Trigonal AuBS2 from first principles

AuBS2 was built from AuBO2 (P3m1; itself made from BeO by substitution) by replacing O by S.

Method
Our DFT code relaxed the cell in r2SCAN, with our DFT code's soft PAW datasets, plane waves to 500 eV, Gaussian smearing of 0.1 eV. That geometry also served for TPSS (Quantum ESPRESSO). A copy was also relaxed with the machine-learned potential SevenNet-0.

Computing times, on virtual CPUs of a shared Intel Xeon (Granite Rapids) server
Method | k-points | One run
r2SCAN (our DFT code) | 15×15×6 | 2.4 min on 1 CPU
r2SCAN (GPAW) | 15×15×6 | not given
TPSS (Quantum ESPRESSO) | 15×15×6 | not given
SevenNet-0 | n/a | under 1 s on 1 CPU
One run is the wall time to compute the 4-atom cell from scratch, at fixed geometry with those k-points, plus any analysis of its bands, orbitals and charges, which differs between methods.

A machine-learned potential finds that this structure, once disturbed, distorts and gains at least 249 meV per atom. The formation energy's elemental references include the S8 molecule. In r2SCAN, the conduction edge lies off the points of symmetry and was only roughly located, which at times puts the electron mass 10% or more off. In r2SCAN, the valence edge lies off the points of symmetry and was only roughly located, which at times puts the hole mass 10% or more off.

Structure
{"space_group": "P3m1 (No. 156)", "abc_angstrom": [3.37, 3.37, 6.596], "angles": [90, 90, 120], "sites": [["B", "1b", 0.3333, 0.6667, 0.0231], ["S", "1b", 0.3333, 0.6667, 0.288], ["S", "1c", 0.6667, 0.3333, 0.8956], ["Au", "1c", 0.6667, 0.3333, 0.5483]]}

B has 4 S at 1.75 to 2.12 Å; Au has 4 S at 2.29 to 2.59 Å.

Stability
At 0 K, r2SCAN finds it unstable, with imaginary vibration at the zone centre (down to 53i cm⁻¹). In r2SCAN it is unstable against its elements.

Properties
Property | Method and value
Band gap (eV) | r2SCAN gives 0.31, TPSS gives 0.19
Formation energy (eV/atom) | r2SCAN gives 0.068, SevenNet-0 gives 0.083
Volume per atom (Å³) | r2SCAN gives 16.21, SevenNet-0 gives 15.96
Harmonic-mean electron mass (m_e) | r2SCAN gives 0.300
Harmonic-mean hole mass (m_e) | r2SCAN gives 0.73
Highest TO phonon at Γ (cm⁻¹) | r2SCAN gives 922, SevenNet-0 gives 680

In r2SCAN the gap is indirect; the valence edge is mainly S p.